Relaxed structures: Hg5SSe4

In Hg5SSe4, every Hg atom was replaced by Cd or Pb. Each began in the structure of Hg5SSe4, and the atoms and the lattice relaxed within its symmetry.

Hg5SSe4 (R3m), relaxed in rMS-RPBEl (VASP):
{"group": "R3m", "cell": {"a": 4.369, "c": 53.514}, "sites": [["Hg", "3a", 0, 0, 0.1978], ["Hg", "3a", 0, 0, 0.3961], ["Hg", "3a", 0, 0, 0.5987], ["Hg", "3a", 0, 0, 0.7969], ["Hg", "3a", 0, 0, 0.9997], ["S", "3a", 0, 0, 0.3476], ["Se", "3a", 0, 0, 0.1476], ["Se", "3a", 0, 0, 0.5485], ["Se", "3a", 0, 0, 0.7467], ["Se", "3a", 0, 0, 0.9493]]}

Hg5SSe4 (R3m), relaxed in HSE06 (our DFT code):
{"group": "R3m", "cell": {"a": 4.331, "c": 53.118}, "sites": [["Hg", "3a", 0, 0, 0.0001], ["Hg", "3a", 0, 0, 0.2031], ["Hg", "3a", 0, 0, 0.4012], ["Hg", "3a", 0, 0, 0.6041], ["Hg", "3a", 0, 0, 0.8022], ["S", "3a", 0, 0, 0.6525], ["Se", "3a", 0, 0, 0.0505], ["Se", "3a", 0, 0, 0.2534], ["Se", "3a", 0, 0, 0.4514], ["Se", "3a", 0, 0, 0.8524]]}

Hg5SSe4 (R3m), relaxed in HISS (our DFT code):
{"group": "R3m", "cell": {"a": 4.298, "c": 52.71}, "sites": [["Hg", "3a", 0, 0, 0.0001], ["Hg", "3a", 0, 0, 0.2031], ["Hg", "3a", 0, 0, 0.4012], ["Hg", "3a", 0, 0, 0.6041], ["Hg", "3a", 0, 0, 0.8022], ["S", "3a", 0, 0, 0.6525], ["Se", "3a", 0, 0, 0.0505], ["Se", "3a", 0, 0, 0.2534], ["Se", "3a", 0, 0, 0.4514], ["Se", "3a", 0, 0, 0.8524]]}

Cd5SSe4 (R3m), relaxed in HISS (our DFT code):
{"group": "R3m", "cell": {"a": 4.281, "c": 52.495}, "sites": [["Cd", "3a", 0, 0, 0.1979], ["Cd", "3a", 0, 0, 0.3958], ["Cd", "3a", 0, 0, 0.5989], ["Cd", "3a", 0, 0, 0.7969], ["Cd", "3a", 0, 0, 0], ["S", "3a", 0, 0, 0.3475], ["Se", "3a", 0, 0, 0.1475], ["Se", "3a", 0, 0, 0.5485], ["Se", "3a", 0, 0, 0.7465], ["Se", "3a", 0, 0, 0.9495]]}

Pb5SSe4 (R3m), unstable to distortion according to a learned potential, relaxed in r2SCAN (our DFT code):
{"group": "R3m", "cell": {"a": 4.134, "c": 75.68}, "sites": [["Pb", "3a", 0, 0, 0.0024], ["Pb", "3a", 0, 0, 0.2043], ["Pb", "3a", 0, 0, 0.4029], ["Pb", "3a", 0, 0, 0.605], ["Pb", "3a", 0, 0, 0.8035], ["S", "3a", 0, 0, 0.6512], ["Se", "3a", 0, 0, 0.0493], ["Se", "3a", 0, 0, 0.2515], ["Se", "3a", 0, 0, 0.45], ["Se", "3a", 0, 0, 0.8508]]}

Pb5SSe4 (R3m), unstable to distortion according to a learned potential, relaxed in rMS-RPBEl (VASP):
{"group": "R3m", "cell": {"a": 4.232, "c": 75.843}, "sites": [["Pb", "3a", 0, 0, 0.0022], ["Pb", "3a", 0, 0, 0.204], ["Pb", "3a", 0, 0, 0.4026], ["Pb", "3a", 0, 0, 0.6046], ["Pb", "3a", 0, 0, 0.8033], ["S", "3a", 0, 0, 0.6516], ["Se", "3a", 0, 0, 0.0497], ["Se", "3a", 0, 0, 0.2516], ["Se", "3a", 0, 0, 0.4503], ["Se", "3a", 0, 0, 0.851]]}

Pb5SSe4 (R3m), unstable to distortion according to a learned potential, relaxed in HSE06 (our DFT code):
{"group": "R3m", "cell": {"a": 4.164, "c": 75.605}, "sites": [["Pb", "3a", 0, 0, 0.0022], ["Pb", "3a", 0, 0, 0.2041], ["Pb", "3a", 0, 0, 0.4027], ["Pb", "3a", 0, 0, 0.6048], ["Pb", "3a", 0, 0, 0.8034], ["S", "3a", 0, 0, 0.6515], ["Se", "3a", 0, 0, 0.0495], ["Se", "3a", 0, 0, 0.2516], ["Se", "3a", 0, 0, 0.4502], ["Se", "3a", 0, 0, 0.8509]]}

Pb5SSe4 (R3m), unstable to distortion according to a learned potential, relaxed in HISS (our DFT code):
{"group": "R3m", "cell": {"a": 4.102, "c": 76.813}, "sites": [["Pb", "3a", 0, 0, 0.0022], ["Pb", "3a", 0, 0, 0.2039], ["Pb", "3a", 0, 0, 0.4026], ["Pb", "3a", 0, 0, 0.6046], ["Pb", "3a", 0, 0, 0.8033], ["S", "3a", 0, 0, 0.6516], ["Se", "3a", 0, 0, 0.0497], ["Se", "3a", 0, 0, 0.2517], ["Se", "3a", 0, 0, 0.4503], ["Se", "3a", 0, 0, 0.851]]}

Pb5SSe4 (R3m), held on the lattice of Hg5SSe4, relaxed in r2SCAN (our DFT code):
{"group": "R3m", "cell": {"a": 4.335, "c": 53.136}, "sites": [["Pb", "3a", 0, 0, 0.2071], ["Pb", "3a", 0, 0, 0.3938], ["Pb", "3a", 0, 0, 0.6149], ["Pb", "3a", 0, 0, 0.8007], ["Pb", "3a", 0, 0, 0.987], ["S", "3a", 0, 0, 0.6711], ["Se", "3a", 0, 0, 0.0395], ["Se", "3a", 0, 0, 0.2586], ["Se", "3a", 0, 0, 0.4456], ["Se", "3a", 0, 0, 0.8526]]}

Pb5SSe4 (R3m), held on the lattice of Hg5SSe4, relaxed in PBEsol (our DFT code):
{"group": "R3m", "cell": {"a": 4.299, "c": 52.706}, "sites": [["Pb", "3a", 0, 0, 0.2072], ["Pb", "3a", 0, 0, 0.3937], ["Pb", "3a", 0, 0, 0.6154], ["Pb", "3a", 0, 0, 0.8007], ["Pb", "3a", 0, 0, 0.9863], ["S", "3a", 0, 0, 0.672], ["Se", "3a", 0, 0, 0.0392], ["Se", "3a", 0, 0, 0.2585], ["Se", "3a", 0, 0, 0.4453], ["Se", "3a", 0, 0, 0.8525]]}

Pb5SSe4 (R3m), held on the lattice of Hg5SSe4, relaxed in HSE06 (our DFT code):
{"group": "R3m", "cell": {"a": 4.331, "c": 53.118}, "sites": [["Pb", "3a", 0, 0, 0.2072], ["Pb", "3a", 0, 0, 0.3936], ["Pb", "3a", 0, 0, 0.615], ["Pb", "3a", 0, 0, 0.8007], ["Pb", "3a", 0, 0, 0.9871], ["S", "3a", 0, 0, 0.671], ["Se", "3a", 0, 0, 0.0392], ["Se", "3a", 0, 0, 0.2588], ["Se", "3a", 0, 0, 0.4456], ["Se", "3a", 0, 0, 0.8527]]}

Pb5SSe4 (R3m), held on the lattice of Hg5SSe4, relaxed in HISS (our DFT code):
{"group": "R3m", "cell": {"a": 4.298, "c": 52.707}, "sites": [["Pb", "3a", 0, 0, 0.2071], ["Pb", "3a", 0, 0, 0.3937], ["Pb", "3a", 0, 0, 0.6148], ["Pb", "3a", 0, 0, 0.8007], ["Pb", "3a", 0, 0, 0.9871], ["S", "3a", 0, 0, 0.6711], ["Se", "3a", 0, 0, 0.0393], ["Se", "3a", 0, 0, 0.2587], ["Se", "3a", 0, 0, 0.4457], ["Se", "3a", 0, 0, 0.8527]]}
